Relaxed structures: In3Ga3AlSb7

One point defect at a time was put into In3Ga3AlSb7: Al-on-In antisite (site 1 of 3); Al interstitial; In interstitial. The perfect cell has 28 atoms. Its lattice was held, and the atoms relaxed.

In3Ga3AlSb7 (P1), relaxed in r2SCAN:
28
Lattice="7.4 2.2324 -0.0058 0 8.9297 0 -1.3559 4.4649 13.3539" pbc="T T T"
Al 7.369 6.698 0.033
Al 7.369 11.163 0.033
Sb 4.757 2.233 0.618
Sb 4.757 6.698 0.618
Ga 4.051 4.465 1.941
Ga 4.051 8.93 1.941
Sb 1.413 4.464 2.285
Sb 1.413 8.929 2.285
In 0.674 2.231 3.824
In 0.674 6.696 3.824
Sb 5.275 4.466 4.308
Sb 5.275 8.931 4.308
Ga 4.694 6.698 5.688
Ga 4.694 11.163 5.688
Sb 2.092 6.698 6.276
Sb 2.092 11.163 6.276
Ga 1.377 4.465 7.585
Ga 1.377 8.93 7.585
Sb 6.14 6.696 7.927
Sb 6.14 11.161 7.927
In 5.389 8.928 9.462
In 5.389 13.393 9.462
Sb 2.611 4.465 9.932
Sb 2.611 8.93 9.932
In 1.981 6.696 11.514
In 1.981 11.161 11.514
Sb -0.797 6.698 12.024
Sb -0.797 11.163 12.024

In3Ga3AlSb7 (P1), relaxed in PBEsol:
28
Lattice="7.3737 2.2242 -0.0048 0 8.8966 0 -1.3493 4.4483 13.2959" pbc="T T T"
Al 7.342 6.673 0.033
Al 7.342 11.122 0.033
Sb 4.738 2.225 0.617
Sb 4.738 6.674 0.617
Ga 4.037 4.449 1.933
Ga 4.037 8.897 1.933
Sb 1.409 4.448 2.277
Sb 1.409 8.896 2.277
In 0.67 2.223 3.811
In 0.67 6.671 3.811
Sb 5.259 4.45 4.289
Sb 5.259 8.898 4.289
Ga 4.677 6.673 5.663
Ga 4.677 11.121 5.663
Sb 2.085 6.674 6.248
Sb 2.085 11.122 6.248
Ga 1.371 4.448 7.552
Ga 1.371 8.897 7.552
Sb 6.118 6.671 7.893
Sb 6.118 11.119 7.893
In 5.37 8.894 9.423
In 5.37 13.342 9.423
Sb 2.605 4.448 9.889
Sb 2.605 8.896 9.889
In 1.978 6.671 11.467
In 1.978 11.119 11.467
Sb -0.788 6.674 11.967
Sb -0.788 11.122 11.967

In3Ga3AlSb7 (P1), relaxed in HSE06:
28
Lattice="7.4002 2.2315 -0.0059 0 8.926 0 -1.3561 4.463 13.3503" pbc="T T T"
Al 7.371 6.695 0.032
Al 7.371 11.158 0.032
Sb 4.758 2.232 0.61
Sb 4.758 6.695 0.61
Ga 4.052 4.463 1.937
Ga 4.052 8.926 1.937
Sb 1.409 4.463 2.284
Sb 1.409 8.926 2.284
In 0.675 2.231 3.821
In 0.675 6.694 3.821
Sb 5.279 4.463 4.306
Sb 5.279 8.926 4.306
Ga 4.694 6.695 5.689
Ga 4.694 11.158 5.689
Sb 2.087 6.695 6.27
Sb 2.087 11.158 6.27
Ga 1.374 4.463 7.585
Ga 1.374 8.926 7.585
Sb 6.135 6.694 7.934
Sb 6.135 11.157 7.934
In 5.389 8.925 9.466
In 5.389 13.388 9.466
Sb 2.613 4.463 9.932
Sb 2.613 8.926 9.932
In 1.981 6.694 11.508
In 1.981 11.157 11.508
Sb -0.793 6.695 12.021
Sb -0.793 11.158 12.021

In3Ga3AlSb7 (P1), relaxed in HISS:
28
Lattice="7.3513 2.2178 -0.0071 0 8.8711 0 -1.3493 4.4355 13.266" pbc="T T T"
Al 7.321 6.654 0.03
Al 7.321 11.09 0.03
Sb 4.72 2.218 0.608
Sb 4.72 6.654 0.608
Ga 4.022 4.436 1.927
Ga 4.022 8.872 1.927
Sb 1.399 4.435 2.276
Sb 1.399 8.87 2.276
In 0.67 2.217 3.801
In 0.67 6.652 3.801
Sb 5.243 4.436 4.278
Sb 5.243 8.871 4.278
Ga 4.663 6.654 5.651
Ga 4.663 11.089 5.651
Sb 2.074 6.654 6.233
Sb 2.074 11.089 6.233
Ga 1.366 4.437 7.537
Ga 1.366 8.872 7.537
Sb 6.095 6.652 7.881
Sb 6.095 11.088 7.881
In 5.353 8.87 9.4
In 5.353 13.305 9.4
Sb 2.596 4.435 9.868
Sb 2.596 8.871 9.868
In 1.968 6.653 11.433
In 1.968 11.088 11.433
Sb -0.787 6.654 11.938
Sb -0.787 11.089 11.938

A neutral Al-on-In antisite (site 1 of 3) in In3Ga3AlSb7 (P1), 28-atom cell, relaxed in r2SCAN:
28
Lattice="7.4 2.2324 -0.0058 0 8.9297 0 -1.3559 4.4649 13.3539" pbc="T T T"
Al 7.37 6.679 0
Sb 4.761 2.24 0.608
Sb 4.763 6.691 0.627
Ga 4.049 8.935 1.936
Ga 4.057 4.46 1.967
Sb 1.407 4.449 2.267
Sb 1.403 8.944 2.253
In 0.669 2.228 3.831
In 0.661 6.7 3.792
Sb 5.262 8.936 4.315
Sb 5.272 4.461 4.357
Ga 4.689 6.713 5.721
Ga 4.686 11.148 5.743
Sb 2.074 6.698 6.26
Sb 2.061 11.162 6.3
Ga 1.345 4.482 7.6
Ga 1.377 8.913 7.612
Sb 6.102 6.779 7.999
Sb 6.126 11.082 8.011
Al 5.399 8.931 9.457
In 5.39 13.394 9.462
Sb 2.611 4.466 9.935
Sb 2.745 8.927 9.902
In 1.987 6.72 11.49
In 2.012 11.137 11.499
Sb -0.828 6.708 11.899
Sb -0.774 11.153 12.014
Al 6.02 6.716 13.334

A neutral Al-on-In antisite (site 1 of 3) in In3Ga3AlSb7 (P1), 28-atom cell, relaxed in PBEsol:
28
Lattice="7.3737 2.2242 -0.0048 0 8.8966 0 -1.3493 4.4483 13.2959" pbc="T T T"
Al 7.344 6.653 0.001
Sb 4.741 2.232 0.607
Sb 4.744 6.667 0.625
Ga 4.034 8.902 1.927
Ga 4.042 4.444 1.96
Sb 1.398 8.91 2.247
Sb 1.403 4.433 2.261
In 0.666 2.219 3.817
In 0.657 6.674 3.778
Sb 5.256 4.444 4.338
Sb 5.245 8.904 4.296
Ga 4.674 6.687 5.695
Ga 4.67 11.107 5.717
Sb 2.067 6.674 6.232
Sb 2.056 11.121 6.273
Ga 1.34 4.465 7.566
Ga 1.371 8.88 7.578
Sb 6.081 6.751 7.963
Sb 6.104 11.043 7.975
Al 5.38 8.897 9.416
In 5.371 13.344 9.421
Sb 2.604 4.449 9.894
Sb 2.734 8.893 9.86
In 1.984 6.695 11.444
In 2.008 11.094 11.453
Sb -0.818 6.684 11.846
Sb -0.766 11.112 11.957
Al 6 6.692 13.276

A neutral Al-on-In antisite (site 1 of 3) in In3Ga3AlSb7 (P1), 28-atom cell, relaxed in HSE06:
28
Lattice="7.4002 2.2315 -0.0059 0 8.926 0 -1.3561 4.463 13.3503" pbc="T T T"
Al 7.371 6.676 0
Sb 4.762 2.238 0.6
Sb 4.764 6.688 0.618
Ga 4.051 8.931 1.932
Ga 4.058 4.458 1.962
Sb 1.404 4.448 2.267
Sb 1.4 8.941 2.254
In 0.669 2.228 3.827
In 0.663 6.698 3.789
Sb 5.268 8.931 4.312
Sb 5.276 4.458 4.353
Ga 4.69 6.71 5.721
Ga 4.687 11.142 5.742
Sb 2.07 6.695 6.254
Sb 2.057 11.157 6.293
Ga 1.344 4.48 7.599
Ga 1.373 8.909 7.611
Sb 6.099 6.775 8.005
Sb 6.12 11.078 8.017
Al 5.396 8.927 9.462
In 5.39 13.389 9.466
Sb 2.613 4.464 9.935
Sb 2.743 8.922 9.904
In 1.987 6.716 11.485
In 2.012 11.134 11.494
Sb -0.824 6.705 11.898
Sb -0.77 11.148 12.011
Al 6.022 6.713 13.33

A neutral Al-on-In antisite (site 1 of 3) in In3Ga3AlSb7 (P1), 28-atom cell, relaxed in HISS:
28
Lattice="7.3513 2.2178 -0.0071 0 8.8711 0 -1.3493 4.4355 13.266" pbc="T T T"
Al 7.321 6.637 0.001
Sb 4.723 2.223 0.599
Sb 4.724 6.648 0.613
Ga 4.028 4.432 1.949
Ga 4.021 8.876 1.923
Sb 1.39 8.886 2.249
Sb 1.395 4.42 2.261
In 0.664 2.214 3.809
In 0.659 6.656 3.77
Sb 5.24 4.432 4.321
Sb 5.233 8.875 4.284
Ga 4.659 6.668 5.682
Ga 4.657 11.075 5.7
Sb 2.058 6.654 6.217
Sb 2.047 11.087 6.255
Ga 1.338 4.452 7.55
Ga 1.364 8.855 7.562
Sb 6.061 6.728 7.947
Sb 6.08 11.015 7.958
Al 5.36 8.873 9.395
In 5.353 13.307 9.402
Sb 2.718 8.866 9.842
Sb 2.596 4.438 9.871
In 1.972 6.674 11.413
In 1.997 11.066 11.416
Sb -0.818 6.664 11.822
Sb -0.765 11.079 11.929
Al 5.979 6.671 13.247

A neutral Al interstitial in In3Ga3AlSb7 (P1), 28-atom cell, relaxed in r2SCAN:
29
Lattice="7.4 2.2324 -0.0058 0 8.9297 0 -1.3559 4.4649 13.3539" pbc="T T T"
Sb 4.727 2.178 0.545
Sb 4.752 6.59 0.567
Al 6.648 8.859 1.474
Ga 4.063 4.39 1.896
Ga 3.944 8.844 1.877
Sb 1.409 4.412 2.237
Sb 1.311 8.838 2.26
In 0.661 2.188 3.804
In 0.802 6.598 3.993
Sb 5.307 8.847 4.249
Sb 5.277 4.391 4.257
Ga 4.771 6.606 5.631
Ga 4.729 11.098 5.614
Sb 2.137 11.082 6.217
Sb 2.226 6.621 6.384
Ga 1.439 4.354 7.567
Ga 1.413 8.885 7.551
Sb 6.179 11.079 7.842
Sb 6.207 6.624 7.858
In 5.423 8.854 9.366
In 5.434 13.316 9.351
Sb 2.657 8.859 9.877
Sb 2.675 13.297 9.893
In 2.005 6.615 11.411
In 2.019 11.076 11.451
Sb -0.761 6.628 11.919
Sb -0.768 11.091 11.928
Al 6.026 11.073 13.292
Al 5.997 15.578 13.267

A neutral Al interstitial in In3Ga3AlSb7 (P1), 28-atom cell, relaxed in PBEsol:
29
Lattice="7.3737 2.2242 -0.0048 0 8.8966 0 -1.3493 4.4483 13.2959" pbc="T T T"
Sb 4.704 2.157 0.552
Sb 4.742 6.576 0.576
Al 6.643 8.821 1.479
Ga 4.038 4.375 1.881
Ga 3.901 8.809 1.876
Sb 1.39 4.411 2.223
Sb 1.272 8.797 2.257
In 0.648 2.189 3.782
In 0.812 6.571 4.015
Sb 5.25 4.375 4.233
Sb 5.296 8.814 4.217
Ga 4.764 6.586 5.597
Ga 4.716 11.053 5.58
Sb 2.132 11.04 6.179
Sb 2.241 6.599 6.391
Ga 1.444 4.329 7.537
Ga 1.406 8.861 7.523
Sb 6.192 6.598 7.819
Sb 6.155 11.039 7.804
In 5.399 8.82 9.31
In 5.419 13.267 9.311
Sb 2.65 8.832 9.843
Sb 2.674 13.238 9.857
In 2.016 6.587 11.36
In 2.013 11.036 11.421
Sb -0.743 6.6 11.84
Sb -0.766 11.053 11.881
Al 5.969 6.639 13.197
Al 6.007 11.016 13.214

A neutral Al interstitial in In3Ga3AlSb7 (P1), 28-atom cell, relaxed in HSE06:
29
Lattice="7.4002 2.2315 -0.0059 0 8.926 0 -1.3561 4.463 13.3503" pbc="T T T"
Sb 4.732 2.166 0.537
Sb 4.766 6.597 0.565
Al 6.664 8.849 1.486
Ga 4.062 4.386 1.883
Ga 3.927 8.847 1.885
Sb 1.402 4.415 2.23
Sb 1.297 8.833 2.263
In 0.652 2.192 3.792
In 0.821 6.598 4.009
Sb 5.275 4.387 4.25
Sb 5.324 8.842 4.246
Ga 4.774 6.605 5.63
Ga 4.727 11.089 5.606
Sb 2.127 11.082 6.2
Sb 2.23 6.623 6.399
Ga 1.435 4.351 7.569
Ga 1.4 8.893 7.55
Sb 6.166 11.072 7.847
Sb 6.202 6.617 7.868
In 5.414 8.848 9.362
In 5.428 13.307 9.361
Sb 2.653 8.867 9.873
Sb 2.672 13.294 9.894
In 2.012 6.622 11.403
In 2.022 11.077 11.457
Sb -0.752 6.612 11.901
Sb -0.761 11.078 11.929
Al 6.036 11.045 13.27
Al 6.005 15.572 13.259

A neutral In interstitial in In3Ga3AlSb7 (P1), 28-atom cell, relaxed in r2SCAN:
29
Lattice="7.4 2.2324 -0.0058 0 8.9297 0 -1.3559 4.4649 13.3539" pbc="T T T"
Al 0.013 0.061 0.017
Sb 4.825 6.785 0.604
Sb 4.855 2.3 0.724
Ga 4.09 4.577 1.896
Ga 4.116 8.978 1.943
Sb 1.459 4.586 2.161
Sb 1.482 8.981 2.224
In 0.694 2.343 3.613
In 0.683 6.766 3.746
Sb 5.352 4.558 4.216
Sb 5.314 8.995 4.29
Ga 4.756 11.277 5.548
Ga 4.757 6.749 5.599
Sb 2.168 11.384 6.002
Sb 2.162 6.703 6.159
In 1.397 9.148 7.432
Ga 1.403 4.488 7.483
Sb 6.135 6.729 7.863
Sb 5.997 11.221 7.878
Ga 0.734 6.748 9.03
In 5.259 8.951 9.438
In 5.387 13.468 9.423
Sb 2.616 4.511 9.904
Sb 2.549 9.01 10.053
In 1.956 11.287 11.583
In 2.068 6.708 11.687
Sb -0.785 6.743 11.991
Sb -0.821 11.247 11.973
Al 6.046 11.242 13.302

A neutral In interstitial in In3Ga3AlSb7 (P1), 28-atom cell, relaxed in PBEsol:
29
Lattice="7.3737 2.2242 -0.0048 0 8.8966 0 -1.3493 4.4483 13.2959" pbc="T T T"
Al 0.015 0.066 0.011
Sb 4.816 6.757 0.603
Sb 4.843 2.296 0.737
Ga 4.073 4.564 1.895
Ga 4.107 8.942 1.935
Sb 1.452 4.573 2.147
Sb 1.481 8.942 2.214
In 0.691 2.333 3.583
In 0.685 6.738 3.737
Sb 5.339 4.54 4.206
Sb 5.301 8.956 4.274
Ga 4.753 11.228 5.53
Ga 4.744 6.723 5.584
Sb 2.168 11.349 5.958
Sb 2.156 6.678 6.143
In 1.399 9.124 7.385
Ga 1.405 4.468 7.455
Sb 6.122 6.712 7.839
Sb 5.986 11.155 7.857
Ga 0.7 6.734 8.996
In 5.192 8.905 9.404
In 5.377 13.41 9.372
Sb 2.617 4.505 9.861
Sb 2.496 8.982 10.018
In 1.951 11.266 11.541
In 2.074 6.678 11.645
Sb -0.773 6.714 11.913
Sb -0.818 11.21 11.911
Al -1.34 8.972 13.232

A neutral In interstitial in In3Ga3AlSb7 (P1), 28-atom cell, relaxed in HSE06:
29
Lattice="7.4002 2.2315 -0.0059 0 8.926 0 -1.3561 4.463 13.3503" pbc="T T T"
Al 0.02 0.064 0.017
Sb 4.822 6.782 0.587
Sb 4.866 2.303 0.728
Ga 4.095 4.576 1.899
Ga 4.12 8.972 1.944
Sb 1.457 4.576 2.154
Sb 1.481 8.971 2.224
In 0.693 2.334 3.603
In 0.69 6.75 3.74
Sb 5.36 4.559 4.221
Sb 5.328 8.986 4.289
Ga 4.775 11.262 5.549
Ga 4.757 6.745 5.61
Sb 2.172 11.373 5.984
Sb 2.152 6.704 6.159
In 1.39 9.151 7.415
Ga 1.407 4.47 7.479
Sb 6.131 6.743 7.881
Sb 5.995 11.209 7.896
Ga 0.704 6.754 9.028
In 5.215 8.947 9.448
In 5.397 13.464 9.431
Sb 2.627 4.529 9.9
Sb 2.515 9.01 10.045
In 1.962 11.296 11.569
In 2.078 6.707 11.694
Sb -0.777 6.741 11.973
Sb -0.809 11.245 11.974
Al 6.046 11.232 13.292
